Relaxed structures: Y2IrNi

Films of Y2IrNi with (010) faces were cut to different thicknesses. Each has the bulk's composition, and bare surfaces. Indices refer to the conventional cell of the ordered crystal (Amm2). The in-plane lattice was held at the bulk's, and all atoms relaxed.

The (010) surface of Y2IrNi (Amm2), 3.9 Å film, relaxed in r2SCAN:
8
Lattice="10.4897 0 0 0 4.0465 0 0 0 14.9292" pbc="T T F"
Y 4.96 0 6.22
Y 8.584 2.023 6.39
Ni 2.181 0 7.16
Ir 0.77 2.023 7.236
Ir 6.014 2.023 7.693
Ni 7.425 0 7.769
Y 3.339 2.023 8.539
Y 10.205 0 8.709

The (010) surface of Y2IrNi (Amm2), 3.9 Å film, relaxed in PBEsol:
8
Lattice="10.3654 0 0 0 4.0403 0 0 0 14.9292" pbc="T T F"
Y 4.898 0 6.249
Y 8.473 2.02 6.388
Ni 2.167 0 7.158
Ir 0.761 2.02 7.219
Ir 5.944 2.02 7.711
Ni 7.35 0 7.771
Y 3.29 2.02 8.541
Y 10.08 0 8.681

The (010) surface of Y2IrNi (Amm2), 3.9 Å film, relaxed in r2SCAN+rVV10:
8
Lattice="10.4595 0 0 0 4.0297 0 0 0 14.9292" pbc="T T F"
Y 4.937 0 6.216
Y 8.563 2.015 6.381
Ni 2.175 0 7.16
Ir 0.771 2.015 7.236
Ir 6 2.015 7.693
Ni 7.405 0 7.769
Y 3.333 2.015 8.549
Y 10.167 0 8.713

The (010) surface of Y2IrNi (Amm2), 5.8 Å film, relaxed in r2SCAN:
12
Lattice="10.4897 0 0 0 4.0465 0 0 0 16.8583" pbc="T T F"
Ni 2.1 0 6.415
Ir 0.816 2.023 6.424
Y 8.496 2.023 6.632
Y 5.079 0 6.677
Y 0.149 0 8.429
Ni 7.645 0 8.429
Y 2.778 2.023 8.429
Ir 5.928 2.023 8.429
Y 5.079 0 10.182
Y 8.496 2.023 10.226
Ni 2.1 0 10.443
Ir 0.816 2.023 10.434

The (010) surface of Y2IrNi (Amm2), 5.8 Å film, relaxed in PBEsol:
12
Lattice="10.3654 0 0 0 4.0403 0 0 0 16.8583" pbc="T T F"
Ni 2.102 0 6.463
Ir 0.793 2.02 6.454
Y 5.013 0 6.695
Y 8.388 2.02 6.651
Y 0.136 0 8.429
Ni 7.551 0 8.429
Y 2.758 2.02 8.429
Ir 5.859 2.02 8.429
Y 5.013 0 10.163
Y 8.388 2.02 10.207
Ni 2.102 0 10.396
Ir 0.793 2.02 10.405

The (010) surface of Y2IrNi (Amm2), 5.8 Å film, relaxed in r2SCAN+rVV10:
12
Lattice="10.4595 0 0 0 4.0297 0 0 0 16.8583" pbc="T T F"
Ni 2.104 0 6.423
Ir 0.812 2.015 6.428
Y 8.47 2.015 6.626
Y 5.058 0 6.671
Y 0.144 0 8.429
Ni 7.616 0 8.429
Y 2.774 2.015 8.429
Ir 5.919 2.015 8.429
Y 5.058 0 10.187
Y 8.47 2.015 10.232
Ni 2.104 0 10.435
Ir 0.812 2.015 10.43

The (010) surface of Y2IrNi (Amm2), 7.7 Å film, relaxed in r2SCAN:
16
Lattice="10.4897 0 0 0 4.0465 0 0 0 18.7875" pbc="T T F"
Y 5.039 0 6.435
Y 8.513 2.023 6.512
Ni 2.089 0 6.639
Ir 0.841 2.023 6.734
Ir 5.959 2.023 8.004
Ni 7.54 0 8.09
Y 2.945 2.023 8.535
Y 0.062 0 8.604
Y 5.307 0 10.184
Y 8.19 2.023 10.253
Ni 2.295 0 10.698
Ir 0.715 2.023 10.784
Ni 7.334 0 12.148
Ir 6.086 2.023 12.053
Y 3.268 2.023 12.276
Y 10.284 0 12.352

The (010) surface of Y2IrNi (Amm2), 7.7 Å film, relaxed in PBEsol:
16
Lattice="10.3654 0 0 0 4.0403 0 0 0 18.7875" pbc="T T F"
Y 4.971 0 6.482
Y 8.402 2.02 6.547
Ni 2.092 0 6.703
Ir 0.818 2.02 6.779
Ir 5.888 2.02 8.039
Ni 7.458 0 8.121
Y 0.054 0 8.615
Y 2.915 2.02 8.562
Y 5.237 0 10.173
Y 8.098 2.02 10.225
Ni 2.275 0 10.667
Ir 0.705 2.02 10.749
Ir 6 2.02 12.009
Ni 7.275 0 12.085
Y 3.219 2.02 12.241
Y 10.154 0 12.305

The (010) surface of Y2IrNi (Amm2), 7.7 Å film, relaxed in r2SCAN+rVV10:
16
Lattice="10.4595 0 0 0 4.0297 0 0 0 18.7875" pbc="T T F"
Y 5.019 0 6.436
Y 8.488 2.015 6.511
Ni 2.092 0 6.651
Ir 0.836 2.015 6.743
Ir 5.943 2.015 8.012
Ni 7.519 0 8.099
Y 2.938 2.015 8.542
Y 0.057 0 8.609
Y 5.287 0 10.179
Y 8.168 2.015 10.245
Ni 2.29 0 10.688
Ir 0.713 2.015 10.775
Ir 6.066 2.015 12.044
Ni 7.321 0 12.136
Y 3.258 2.015 12.276
Y 10.249 0 12.352
